Crystal record: BaAu2BP (I4mm)

BaAu2BP was derived from BaIr2BP (I4mm) by replacing Ir by Au.

How was it computed?
The geometry is from r2SCAN (our DFT code, 500 eV cutoff) under symmetry constraints. Values from the hybrid HSE06 (our DFT code) follow a separate relaxation.

Computing times, on virtual CPUs of a shared AMD EPYC server
Method | k-points | One run
r2SCAN (our DFT code) | 10×10×10 | 95 s on 1 CPU
r2SCAN+D3(BJ)-ATM (our DFT code) | 10×10×10 | 2 min on 1 CPU
OFR2 (VASP) | 10×10×10 | not given
HSE06 (our DFT code) | 8×8×8 | 46 s on 6 CPUs
HISS (our DFT code) | 8×8×8 | 65 s on 6 CPUs
One run is the wall time to compute the 5-atom cell from scratch, at fixed geometry with those k-points, plus any analysis of its bands, orbitals and charges, which differs between methods.

An atom moved by 2.0 Å as the cell relaxed, so its bonds may not be those that it was built with. A machine-learned potential finds that this structure, once disturbed, distorts and gains at least 6 meV per atom. The formation energy's elemental references include orthorhombic P. The plasma energy is the unscreened one, from the bands' slopes on the Fermi surface, which was sampled on a fine grid of its own, and not on the k-mesh. It is not the plasmon's energy, which is shifted by transitions between bands. Among metals that have been measured, Drude fits to optical data mostly come within 10% of such values for simple and noble metals. They are up to about 40% lower for transition metals and their compounds, and lower still for strongly correlated ones. The mean over directions is a root mean square, and can be far from the value in any one direction: here the values in the basal plane and along c differ by a factor of up to 4.0. Spin-orbit coupling can matter with Au: in tests on metals with 5d elements, it lowered the plasma energy by 5% typically and 17% at most. The product ρλ of resistivity and mean free path follows from the Fermi surface alone, which was sampled on a fine grid of its own, and not on the k-mesh. It assumes one mean free path λ for all electrons, and gives neither ρ nor λ by itself. The smaller it is, the less resistivity a thin film's or wire's surfaces add. As a guide to real films it is rough: among metals that have been measured, fits to resistivity against thickness match it for some, and are larger for most, at times tenfold. The mean over directions is a harmonic one, and can be far from the value in any one direction: here the values in the basal plane and along c differ by a factor of up to 5.7. Spin-orbit coupling can matter with Au: in tests on W and Pt, it raised ρλ by 10 to 25%. HSE06 tends to make a metal's bands too wide and its moments too large, so a GGA is often nearer to measurement.

Where are the atoms?
The crystal is tetragonal (I4mm). Its primitive cell in POSCAR format:
BaAu2BP
1.0
-4.215 0 0
0 4.215 0
2.1075 -2.1075 -6.4451
B P Ba Au
1 1 1 2
Direct
0.3437 0.3437 0.6875
0.4864 0.4864 0.9728
0.0688 0.0688 0.1375
0.7892 0.2892 0.5785
0.2892 0.7892 0.5785

What does the calculation predict?
Method | Formation energy (eV/atom) | Volume per atom (Å³) | Drude plasma energy (mean over directions), in eV | Resistivity times mean free path, ρλ (mean over directions), in 10⁻¹⁶ Ω m²
r2SCAN | −0.360 | 22.90 | 2.73 | 35.7
HSE06 | −0.277 | 23.04 | n/a | n/a

It has no band gap in r2SCAN. It has none in HSE06 or HISS either.

What is known of its stability?
At 0 K, PBEsol in our DFT code finds almost no stiffness against one strain, though PBEsol in the program VASP finds no imaginary vibration at the zone centre.